Relaxed structures: Gd2Ti2O7

In Gd2Ti2O7, one Ti atom in 8 was replaced by V or Hf. All runs used one cell of 44 atoms, in which the atoms and the lattice relaxed.

Gd2Ti2O7 (Fd-3m), spin-polarized, relaxed in PBEsol:
{"group": "Fd-3m", "origin": 2, "cell": {"a": 10.125}, "sites": [["Gd", "16c", 0, 0, 0], ["O", "8a", 0.125, 0.125, 0.125], ["O", "48f", 0.0784, 0.375, 0.875], ["Ti", "16d", 0, 0, 0.5]]}

Gd2Ti2O7 (Fd-3m), spin-polarized, relaxed in r2SCAN:
{"group": "Fd-3m", "origin": 2, "cell": {"a": 10.178}, "sites": [["Gd", "16c", 0, 0, 0], ["O", "8a", 0.125, 0.125, 0.125], ["O", "48f", 0.0776, 0.375, 0.875], ["Ti", "16d", 0, 0, 0.5]]}

V substituting for Ti in Gd2Ti2O7 (Fd-3m), 1 in 8, spin-polarized, relaxed in PBEsol:
{"group": "P2/m", "cell": {"a": 7.146, "b": 7.156, "c": 10.113, "beta": 90.07}, "sites": [["Gd", "1b", 0, 0.5, 0], ["Gd", "1c", 0, 0, 0.5], ["Gd", "1e", 0.5, 0.5, 0], ["Gd", "1g", 0.5, 0, 0.5], ["Gd", "4o", 0.2501, 0.2497, 0.7503], ["O", "2m", 0.2472, 0, 0.9224], ["O", "2m", 0.2494, 0, 0.3281], ["O", "2m", 0.2501, 0, 0.625], ["O", "2n", 0.2483, 0.5, 0.1708], ["O", "2n", 0.2499, 0.5, 0.5782], ["O", "2n", 0.2499, 0.5, 0.8748], ["O", "4o", 0.0461, 0.2013, 0.1235], ["O", "4o", 0.0463, 0.2966, 0.3744], ["O", "4o", 0.4531, 0.2965, 0.3748], ["O", "4o", 0.4543, 0.2032, 0.1251], ["Ti", "1d", 0.5, 0, 0], ["Ti", "1f", 0, 0.5, 0.5], ["Ti", "1h", 0.5, 0.5, 0.5], ["Ti", "4o", 0.2491, 0.2494, 0.2493], ["V", "1a", 0, 0, 0]]}

V substituting for Ti in Gd2Ti2O7 (Fd-3m), 1 in 8, spin-polarized, relaxed in r2SCAN:
{"group": "P2/m", "cell": {"a": 7.185, "b": 7.192, "c": 10.165, "beta": 90.1}, "sites": [["Gd", "1b", 0, 0.5, 0], ["Gd", "1c", 0, 0, 0.5], ["Gd", "1e", 0.5, 0.5, 0], ["Gd", "1g", 0.5, 0, 0.5], ["Gd", "4o", 0.2499, 0.2494, 0.7505], ["O", "2m", 0.2479, 0, 0.9224], ["O", "2m", 0.2494, 0, 0.3272], ["O", "2m", 0.2502, 0, 0.6249], ["O", "2n", 0.2482, 0.5, 0.1716], ["O", "2n", 0.2499, 0.5, 0.8748], ["O", "2n", 0.25, 0.5, 0.5772], ["O", "4o", 0.0465, 0.2007, 0.1235], ["O", "4o", 0.0469, 0.2973, 0.3744], ["O", "4o", 0.4522, 0.2973, 0.3748], ["O", "4o", 0.453, 0.2025, 0.1249], ["Ti", "1d", 0.5, 0, 0], ["Ti", "1f", 0, 0.5, 0.5], ["Ti", "1h", 0.5, 0.5, 0.5], ["Ti", "4o", 0.2493, 0.2494, 0.2494], ["V", "1a", 0, 0, 0]]}

Hf substituting for Ti in Gd2Ti2O7 (Fd-3m), 1 in 8, spin-polarized, relaxed in PBEsol:
44
Lattice="5.0921 0.0071 5.0992 5.0805 0.0051 -5.0876 0.0122 10.1901 0.0021" pbc="T T T"
O 5.087 5.114 -5.071
O 5.083 8.132 -5.074
Hf 6.35 1.274 -3.792
Gd 3.873 3.892 -3.687
O 5.036 10.14 -2.942
O 7.666 0.385 -2.485
O 5.463 2.595 -2.477
O 7.628 4.636 -2.529
O 2.547 5.57 -2.531
O 4.613 7.636 -2.535
O 7.639 7.646 -2.526
O 5.089 5.125 -2.062
Gd 3.693 1.105 -1.354
Gd 8.845 6.288 -1.278
Ti 3.888 6.441 -1.27
Ti 1.27 8.861 -1.257
Gd 1.307 3.846 -1.242
Ti 6.361 3.836 -1.239
Gd 6.387 8.9 -1.206
O 7.573 2.52 -0.552
O 2.534 7.615 -0.487
O 5.073 0.022 0.01
O 8.119 0.024 0.041
O 10.126 2.174 -0.02
O 3.008 5.119 0.011
O 7.172 5.109 0.022
O 5.097 7.168 0.025
O 2.134 10.133 -0.029
O 5.146 3.154 0.076
O 2.591 2.585 0.397
O 7.624 7.641 0.494
Gd 6.314 1.428 1.161
Ti 3.786 3.89 1.235
Gd 1.266 6.458 1.223
Ti 8.838 8.944 1.249
Ti 6.384 6.329 1.327
Gd 3.915 8.932 1.388
O 5.09 5.105 2.101
O 4.562 2.529 2.51
O 7.608 2.554 2.534
O 7.607 9.673 2.544
O 5.573 7.637 2.559
O 5.115 10.194 3.076
Ti 3.869 1.313 3.782

Hf substituting for Ti in Gd2Ti2O7 (Fd-3m), 1 in 8, spin-polarized, relaxed in r2SCAN:
44
Lattice="5.1167 0.0035 5.122 5.1085 0.0053 -5.1138 0.0088 10.2369 -0.0017" pbc="T T T"
O 5.109 5.136 -5.103
O 5.113 8.182 -5.104
Hf 6.382 1.277 -3.815
Gd 3.878 3.905 -3.726
O 5.064 10.188 -2.964
O 2.554 5.603 -2.551
O 4.627 7.666 -2.551
O 7.707 0.403 -2.501
O 5.505 2.607 -2.498
O 7.666 4.636 -2.548
O 7.674 7.678 -2.547
O 5.112 5.145 -2.06
Gd 3.74 1.15 -1.337
Gd 1.286 3.853 -1.269
Gd 8.89 6.324 -1.288
Ti 3.9 6.468 -1.276
Ti 1.275 8.917 -1.27
Ti 6.382 3.852 -1.245
Gd 6.401 8.931 -1.23
O 7.62 2.537 -0.547
O 2.546 7.653 -0.499
O 5.105 0.014 0.012
O 8.17 0.019 0.041
O 10.178 2.167 -0.023
O 3.036 5.141 0.011
O 7.192 5.13 0.016
O 5.118 7.198 0.017
O 2.139 10.184 -0.033
O 5.16 3.135 0.061
O 2.597 2.598 0.41
O 7.663 7.674 0.498
Gd 6.372 1.394 1.183
Ti 3.804 3.902 1.234
Gd 1.276 6.476 1.221
Ti 6.416 6.365 1.331
Ti 8.885 8.984 1.254
Gd 3.923 8.969 1.381
O 5.111 5.128 2.094
O 4.592 2.544 2.533
O 7.652 2.564 2.548
O 7.645 9.723 2.548
O 5.606 7.672 2.566
O 5.128 0.004 3.09
Ti 3.877 1.323 3.799
